Relaxed structures: SnSi7

Hydrostatic pressure was applied to SnSi7. The atoms and the lattice relaxed at each pressure.

SnSi7 (I-42m), relaxed in vdW-DF3-opt1 (Quantum ESPRESSO):
{"group": "I-42m", "cell": {"a": 5.591, "c": 11.161}, "sites": [["Si", "2a", 0, 0, 0], ["Si", "4d", 0, 0.5, 0.25], ["Si", "8i", 0.2337, 0.2337, 0.8691], ["Sn", "2b", 0, 0, 0.5]]}

SnSi7 (I-42m), at 1 GPa, relaxed in r2SCAN (VASP):
{"group": "I-42m", "cell": {"a": 5.556, "c": 11.092}, "sites": [["Si", "2a", 0, 0, 0], ["Si", "4d", 0, 0.5, 0.25], ["Si", "8i", 0.2332, 0.2332, 0.8689], ["Sn", "2b", 0, 0, 0.5]]}

SnSi7 (I-42m), at 1 GPa, relaxed in PBEsol (VASP):
{"group": "I-42m", "cell": {"a": 5.548, "c": 11.071}, "sites": [["Si", "2a", 0, 0, 0], ["Si", "4d", 0, 0.5, 0.25], ["Si", "8i", 0.2331, 0.2331, 0.8688], ["Sn", "2b", 0, 0, 0.5]]}

SnSi7 (I-42m), at 2 GPa, relaxed in r2SCAN (VASP):
{"group": "I-42m", "cell": {"a": 5.536, "c": 11.052}, "sites": [["Si", "2a", 0, 0, 0], ["Si", "4d", 0, 0.5, 0.25], ["Si", "8i", 0.2331, 0.2331, 0.8688], ["Sn", "2b", 0, 0, 0.5]]}

SnSi7 (I-42m), at 2 GPa, relaxed in PBEsol (VASP):
{"group": "I-42m", "cell": {"a": 5.527, "c": 11.031}, "sites": [["Si", "2a", 0, 0, 0], ["Si", "4d", 0, 0.5, 0.25], ["Si", "8i", 0.233, 0.233, 0.8687], ["Sn", "2b", 0, 0, 0.5]]}

SnSi7 (I-42m), at 4 GPa, relaxed in r2SCAN (VASP):
{"group": "I-42m", "cell": {"a": 5.5, "c": 10.979}, "sites": [["Si", "2a", 0, 0, 0], ["Si", "4d", 0, 0.5, 0.25], ["Si", "8i", 0.233, 0.233, 0.8687], ["Sn", "2b", 0, 0, 0.5]]}

SnSi7 (I-42m), at 4 GPa, relaxed in PBEsol (VASP):
{"group": "I-42m", "cell": {"a": 5.49, "c": 10.955}, "sites": [["Si", "2a", 0, 0, 0], ["Si", "4d", 0, 0.5, 0.25], ["Si", "8i", 0.2329, 0.2329, 0.8686], ["Sn", "2b", 0, 0, 0.5]]}

SnSi7 (I-42m), at 4 GPa, relaxed in vdW-DF3-opt1 (Quantum ESPRESSO):
{"group": "I-42m", "cell": {"a": 5.509, "c": 10.996}, "sites": [["Si", "2a", 0, 0, 0], ["Si", "4d", 0, 0.5, 0.25], ["Si", "8i", 0.2334, 0.2334, 0.8689], ["Sn", "2b", 0, 0, 0.5]]}
